Relaxed structures: TiRh2Si

In TiRh2Si, a fraction x of the Si atoms was replaced by Ge. Every composition used one cell of 8 atoms with 2 of these sites, and the atoms and the lattice relaxed.

TiRh2Si (Fmmm), relaxed in r2SCAN (our DFT code):
{"group": "Fmmm", "cell": {"a": 5.563, "b": 5.564, "c": 7.027}, "sites": [["Rh", "8f", 0.25, 0.25, 0.25], ["Si", "4b", 0, 0, 0.5], ["Ti", "4a", 0, 0, 0]]}

TiRh2Si (started in Fmmm), relaxed in PBEsol (our DFT code) (doubtful: it relaxed to a cell whose proportions differ from the given one's by over 8%):
{"group": "I4/mmm", "cell": {"a": 3.911, "c": 7.016}, "sites": [["Rh", "4d", 0, 0.5, 0.25], ["Si", "2b", 0, 0, 0.5], ["Ti", "2a", 0, 0, 0]]}

TiRh2Si (started in Fmmm), relaxed in WC (GPAW):
{"group": "I4/mmm", "cell": {"a": 3.928, "c": 7.045}, "sites": [["Rh", "4d", 0, 0.5, 0.25], ["Si", "2b", 0, 0, 0.5], ["Ti", "2a", 0, 0, 0]]}

TiRh2Si (started in Fmmm), relaxed in OFR2 (VASP):
{"group": "I4/mmm", "cell": {"a": 3.917, "c": 7.033}, "sites": [["Rh", "4d", 0, 0.5, 0.25], ["Si", "2b", 0, 0, 0.5], ["Ti", "2a", 0, 0, 0]]}

TiRh2Si (started in Fmmm), relaxed in r2SCAN+SOC (our DFT code):
{"group": "I4/mmm", "cell": {"a": 3.934, "c": 7.028}, "sites": [["Rh", "4d", 0, 0.5, 0.25], ["Si", "2b", 0, 0, 0.5], ["Ti", "2a", 0, 0, 0]]}

TiRh2Si (Fmmm), relaxed in HSE06 (our DFT code):
{"group": "Fmmm", "cell": {"a": 5.554, "b": 5.555, "c": 6.973}, "sites": [["Rh", "8f", 0.25, 0.25, 0.25], ["Si", "4b", 0, 0, 0.5], ["Ti", "4a", 0, 0, 0]]}

TiRh2Si (Fmmm), relaxed in HISS (our DFT code):
{"group": "Fmmm", "cell": {"a": 5.546, "b": 5.547, "c": 6.918}, "sites": [["Rh", "8f", 0.25, 0.25, 0.25], ["Si", "4b", 0, 0, 0.5], ["Ti", "4a", 0, 0, 0]]}

Ti2Rh4SiGe (Cmmm), relaxed in WC (GPAW):
{"group": "Cmmm", "cell": {"a": 5.57, "b": 7.119, "c": 5.574}, "sites": [["Ge", "2b", 0, 0.5, 0], ["Rh", "8m", 0.25, 0.25, 0.2531], ["Si", "2d", 0, 0, 0.5], ["Ti", "2a", 0, 0, 0], ["Ti", "2c", 0, 0.5, 0.5]]}

Ti2Rh4SiGe (Cmmm), relaxed in OFR2 (VASP):
{"group": "Cmmm", "cell": {"a": 5.555, "b": 7.109, "c": 5.558}, "sites": [["Ge", "2b", 0, 0.5, 0], ["Rh", "8m", 0.25, 0.25, 0.2532], ["Si", "2d", 0, 0, 0.5], ["Ti", "2a", 0, 0, 0], ["Ti", "2c", 0, 0.5, 0.5]]}

Ti2Rh4SiGe (Cmmm), relaxed in r2SCAN+SOC (our DFT code):
{"group": "Cmmm", "cell": {"a": 5.579, "b": 7.106, "c": 5.584}, "sites": [["Ge", "2b", 0, 0.5, 0], ["Rh", "8m", 0.25, 0.25, 0.2533], ["Si", "2d", 0, 0, 0.5], ["Ti", "2a", 0, 0, 0], ["Ti", "2c", 0, 0.5, 0.5]]}

Ti2Rh4SiGe (Cmmm), relaxed in HSE06 (our DFT code):
{"group": "Cmmm", "cell": {"a": 5.575, "b": 7.04, "c": 5.577}, "sites": [["Ge", "2b", 0, 0.5, 0], ["Rh", "8m", 0.25, 0.25, 0.253], ["Si", "2d", 0, 0, 0.5], ["Ti", "2a", 0, 0, 0], ["Ti", "2c", 0, 0.5, 0.5]]}

Ti2Rh4SiGe (Cmmm), relaxed in HISS (our DFT code):
{"group": "Cmmm", "cell": {"a": 5.566, "b": 6.983, "c": 5.568}, "sites": [["Ge", "2b", 0, 0.5, 0], ["Rh", "8m", 0.25, 0.25, 0.253], ["Si", "2d", 0, 0, 0.5], ["Ti", "2a", 0, 0, 0], ["Ti", "2c", 0, 0.5, 0.5]]}

TiRh2Ge (I4/mmm), relaxed in WC (GPAW):
{"group": "I4/mmm", "cell": {"a": 3.95, "c": 7.197}, "sites": [["Ge", "2b", 0, 0, 0.5], ["Rh", "4d", 0, 0.5, 0.25], ["Ti", "2a", 0, 0, 0]]}

TiRh2Ge (started in I4/mmm), relaxed in OFR2 (VASP):
{"group": "Fmmm", "cell": {"a": 5.572, "b": 5.573, "c": 7.189}, "sites": [["Ge", "4b", 0, 0, 0.5], ["Rh", "8f", 0.25, 0.25, 0.25], ["Ti", "4a", 0, 0, 0]]}

TiRh2Ge (started in I4/mmm), relaxed in HISS (our DFT code):
{"group": "Fmmm", "cell": {"a": 5.585, "b": 5.587, "c": 7.05}, "sites": [["Ge", "4b", 0, 0, 0.5], ["Rh", "8f", 0.25, 0.25, 0.25], ["Ti", "4a", 0, 0, 0]]}
